Sc2RuAgC (P4/mmm)

This crystal was modelled from La2RuAgC (P4/mmm) by replacing La by Sc.

How was it computed?
Structure relaxed by r2SCAN in our DFT code. Relaxed separately: PBEsol (our DFT code).

Computing times, on virtual CPUs of a shared AMD EPYC server
Method | k-points | One run
r2SCAN (our DFT code) | 7×7×10 | 23 s on 1 CPU
PBEsol (our DFT code) | 7×7×10 | 18 s on 1 CPU
LAK (VASP) | 7×7×10 | not given
HSE06 (our DFT code) | 6×6×8 | 45 s on 2 CPUs
HISS (our DFT code) | 6×6×8 | 48 s on 2 CPUs
RPA@r2SCAN (VASP) | n/a | not given
PBEsol+DMFT (w2dynamics) | 10×10×10 | not given
One run is the wall time to compute the 5-atom cell from scratch, at fixed geometry with those k-points, plus any analysis of its bands, orbitals and charges, which differs between methods. The RPA's time for a cell covers about twenty starts of its program, on the primitive cell and several k-meshes, which count as one run. DMFT's k-points and times are for primitive cells, which can have fewer atoms, and one run covers its bands and all the iterations of its loop.

The formation energy's elemental references include diamond-cubic C. The plasma energy is the unscreened one, from the bands' slopes on the Fermi surface, which was sampled on a fine grid of its own, and not on the k-mesh. It is not the plasmon's energy, which is shifted by transitions between bands. Among metals that have been measured, Drude fits to optical data mostly come within 10% of such values for simple and noble metals. They are up to about 40% lower for transition metals and their compounds, and lower still for strongly correlated ones. The mean over directions is a root mean square. The product ρλ of resistivity and mean free path follows from the Fermi surface alone, which was sampled on a fine grid of its own, and not on the k-mesh. It assumes one mean free path λ for all electrons, and gives neither ρ nor λ by itself. The smaller it is, the less resistivity a thin film's or wire's surfaces add. As a guide to real films it is rough: among metals that have been measured, fits to resistivity against thickness match it for some, and are larger for most, at times tenfold. The mean over directions is a harmonic one, and can be far from the value in any one direction: here the values in the basal plane and along c differ by a factor of up to 1.9.

Where are the atoms?
The crystal is tetragonal (P4/mmm). Its primitive cell in fractional coordinates:
a, b, c = 4.582, 4.582, 3.865 Å; α, β, γ = 90°, 90°, 90°
C 0 0 0.5
Ru 0 0 0
Ag 0.5 0.5 0
Sc 0 0.5 0.5
Sc 0.5 0 0.5

What is known of its stability?
At 0 K, PBEsol finds an imaginary vibration in a supercell of 180 atoms, which may only come from too few k-points, though vdW-DF2 in the program VASP finds no imaginary vibration at the zone centre. The RPA's numerical error is about 5 meV per atom in a crystal with a clear gap and 15 in one without, or at times three times that, so it doesn't resolve smaller differences. In RPA@r2SCAN (VASP), at the r2SCAN geometry, this crystal's formation energy from the elements is −0.404 eV/atom.

What does the calculation predict?
Method | Formation energy (eV/atom) | Volume per atom (Å³) | Drude plasma energy (mean over directions), in eV | Resistivity times mean free path, ρλ (mean over directions), in 10⁻¹⁶ Ω m²
r2SCAN | −0.492 | 16.23 | 3.82 | 14.6
PBEsol | −0.430 | 15.81 | 3.91 | 13.5

It has no band gap in r2SCAN, and the states at the Fermi level are mainly Sc d and Ru d. It has none in HSE06 or HISS either. VdW-DF2 in the program VASP disagrees on the volume per atom, giving 17.39 Å³. Dynamical mean-field theory (PBEsol+DMFT in w2dynamics; U = 4.7 eV and J = 0.62 eV on Ru d) describes the paramagnet at 600 K. Such results depend on U and J. The paramagnet is a Fermi liquid. It has a mass enhancement of 1.0 and no large unscreened d moment.